Tetragonal MgCuS2 from first principles

MgCuS2 was built from MgSnO2 (P4mm; itself made from SnO by substitution) by replacing Sn by Cu, then replacing O by S.

rev-vdW-DF2: plane-wave DFT (VASP), gave the structure

Computing times, on virtual CPUs of a shared server
Method | k-points | One run
rev-vdW-DF2 (VASP) | 7×7×3 | 3.2 min on 8 CPUs
r2SCAN+rVV10 (VASP) | 7×7×3 | 15 min on 4 CPUs
One run is the wall time to compute the 12-atom cell from scratch, at fixed geometry with those k-points, plus any analysis of its bands, orbitals and charges, which differs between methods.

A machine-learned potential finds that this structure, once disturbed, distorts and gains at least 157 meV per atom. The density of states is a broadened average over interpolated bands, and can be 20% or more from the value at the Fermi level itself. The orbitals' densities at the program's own Fermi level add up to more than the rev-vdW-DF2 density of states. Two such values in three are over 10% too low, and some by half. The formation energy's elemental references include the S8 molecule.

The crystal is tetragonal, P4mm (No. 99), with a = 4.681 Å, c = 11.213 Å. Its sites are S 2c (0, 1/2, 0.9982), 2c (0, 1/2, 0.3323), 2c (0, 1/2, 0.6555); Mg 1a (0, 0, 0.0590), 1b (1/2, 1/2, 0.2742), 1b (1/2, 1/2, 0.7214); Cu 1a (0, 0, 0.3693), 1a (0, 0, 0.6177), 1b (1/2, 1/2, 0.9865).

Method | Formation energy (eV/atom) | Volume per atom (Å³) | Density of states within 0.4 eV of E_F (states/eV per atom)
rev-vdW-DF2 | −0.550 | 20.48 | 0.32

It has no band gap in rev-vdW-DF2, and the states at the Fermi level are mainly S p and Cu d.